Relaxed structures: HfNiSn

Hydrostatic pressure was applied to HfNiSn. The atoms and the lattice relaxed at each pressure.

HfNiSn (F-43m), relaxed in PBEsol (VASP):
{"group": "F-43m", "cell": {"a": 6.034}, "sites": [["Hf", "4a", 0, 0, 0], ["Ni", "4d", 0.25, 0.25, 0.75], ["Sn", "4b", 0, 0, 0.5]]}

HfNiSn (F-43m), relaxed in PW91 (GPAW):
{"group": "F-43m", "cell": {"a": 6.114}, "sites": [["Hf", "4a", 0, 0, 0], ["Ni", "4d", 0.25, 0.25, 0.75], ["Sn", "4b", 0, 0, 0.5]]}

HfNiSn (F-43m), at 4 GPa, relaxed in PBEsol (VASP):
{"group": "F-43m", "cell": {"a": 5.98}, "sites": [["Hf", "4a", 0, 0, 0], ["Ni", "4d", 0.25, 0.25, 0.75], ["Sn", "4b", 0, 0, 0.5]]}

HfNiSn (F-43m), at 4 GPa, relaxed in PW91 (GPAW):
{"group": "F-43m", "cell": {"a": 6.055}, "sites": [["Hf", "4a", 0, 0, 0], ["Ni", "4d", 0.25, 0.25, 0.75], ["Sn", "4b", 0, 0, 0.5]]}

HfNiSn (F-43m), at 4 GPa, relaxed in r2SCAN (VASP):
{"group": "F-43m", "cell": {"a": 6.016}, "sites": [["Hf", "4a", 0, 0, 0], ["Ni", "4d", 0.25, 0.25, 0.75], ["Sn", "4b", 0, 0, 0.5]]}

HfNiSn (F-43m), at 8 GPa, relaxed in PBEsol (VASP):
{"group": "F-43m", "cell": {"a": 5.933}, "sites": [["Hf", "4a", 0, 0, 0], ["Ni", "4d", 0.25, 0.25, 0.75], ["Sn", "4b", 0, 0, 0.5]]}

HfNiSn (F-43m), at 8 GPa, relaxed in PW91 (GPAW):
{"group": "F-43m", "cell": {"a": 6.002}, "sites": [["Hf", "4a", 0, 0, 0], ["Ni", "4d", 0.25, 0.25, 0.75], ["Sn", "4b", 0, 0, 0.5]]}

HfNiSn (F-43m), at 8 GPa, relaxed in r2SCAN (VASP):
{"group": "F-43m", "cell": {"a": 5.968}, "sites": [["Hf", "4a", 0, 0, 0], ["Ni", "4d", 0.25, 0.25, 0.75], ["Sn", "4b", 0, 0, 0.5]]}

HfNiSn (F-43m), at 12 GPa, relaxed in PBEsol (VASP):
{"group": "F-43m", "cell": {"a": 5.89}, "sites": [["Hf", "4a", 0, 0, 0], ["Ni", "4d", 0.25, 0.25, 0.75], ["Sn", "4b", 0, 0, 0.5]]}

HfNiSn (F-43m), at 12 GPa, relaxed in PW91 (GPAW):
{"group": "F-43m", "cell": {"a": 5.956}, "sites": [["Hf", "4a", 0, 0, 0], ["Ni", "4d", 0.25, 0.25, 0.75], ["Sn", "4b", 0, 0, 0.5]]}

HfNiSn (F-43m), at 12 GPa, relaxed in r2SCAN (VASP):
{"group": "F-43m", "cell": {"a": 5.924}, "sites": [["Hf", "4a", 0, 0, 0], ["Ni", "4d", 0.25, 0.25, 0.75], ["Sn", "4b", 0, 0, 0.5]]}
